Relaxed structures: TiPtSi2

One point defect at a time was put into TiPtSi2: Pt vacancy (next to 4 Pt and 6 Si); Si-on-Pt antisite (next to 6 Si and 4 Ti). The perfect cell has 32 atoms. Its lattice was held, and the atoms relaxed.

A neutral Pt vacancy (next to 4 Pt and 6 Si) in TiPtSi2 (Pm), 32-atom cell, relaxed in PBEsol:
31
Lattice="-5.5917 3.3755 0.0005 5.5917 3.3755 -0.0005 0.0581 -3.3755 -12.8518" pbc="T T T"
Si 1.889 -0.061 -12.332
Si -3.703 0.061 -12.331
Pt 0.152 -1.688 -11.644
Pt 0.025 1.688 -11.585
Pt 2.868 1.688 -10.845
Si -0.925 -0.003 -10.085
Si -0.925 3.379 -10.085
Si 1.034 -1.688 -9.338
Si 1.024 1.688 -9.244
Pt -2.805 0.047 -8.435
Pt 2.787 -0.047 -8.435
Ti -0.049 -0.03 -7.661
Ti -0.048 3.405 -7.661
Si -1.931 1.688 -6.862
Si 3.638 1.688 -6.895
Si 1.908 -0.008 -6.024
Si 1.908 3.384 -6.024
Pt 0.081 1.688 -5.302
Pt 0.081 5.063 -5.319
Ti -2.618 1.688 -4.419
Ti 2.96 1.688 -4.432
Si -0.784 -0.003 -3.669
Si -0.784 3.379 -3.669
Si 0.926 1.688 -2.88
Si 0.966 5.063 -2.926
Ti -2.812 3.4 -1.964
Ti 2.78 3.351 -1.965
Ti -0.09 -0.064 -1.192
Ti -0.09 3.44 -1.192
Si -1.846 1.688 -0.314
Si -1.954 5.063 -0.102

A neutral Si-on-Pt antisite (next to 6 Si and 4 Ti) in TiPtSi2 (Pm), 32-atom cell, relaxed in PBEsol:
32
Lattice="-5.5917 3.3755 0.0005 5.5917 3.3755 -0.0005 0.0581 -3.3755 -12.8518" pbc="T T T"
Si -3.709 -0.001 -12.353
Si 1.883 0.001 -12.354
Pt 0.061 -1.688 -11.627
Pt 0.063 1.688 -11.603
Pt -2.77 1.688 -10.807
Pt 2.818 1.688 -10.793
Si -0.96 0.003 -10.023
Si -0.96 3.373 -10.023
Si 0.89 -1.688 -9.235
Si 0.915 1.688 -9.184
Pt -2.904 0.038 -8.431
Pt 2.688 -0.038 -8.432
Ti -0.117 -0.06 -7.538
Ti -0.117 3.435 -7.538
Si 3.558 1.688 -7.042
Si -1.988 1.688 -6.89
Si 1.945 0.063 -6.034
Si 1.945 3.312 -6.034
Pt 0.092 1.688 -5.301
Si 0.293 5.063 -5.328
Ti 3.194 1.688 -4.525
Ti -2.643 1.688 -4.433
Si -0.767 0.077 -3.652
Si -0.767 3.298 -3.652
Si 1.066 1.688 -2.966
Si 1.019 5.063 -2.856
Ti -2.782 3.374 -1.973
Ti 2.81 3.377 -1.973
Ti -0.046 0.004 -1.239
Ti -0.046 3.372 -1.239
Si -1.874 1.688 -0.274
Si -1.859 5.063 -0.279
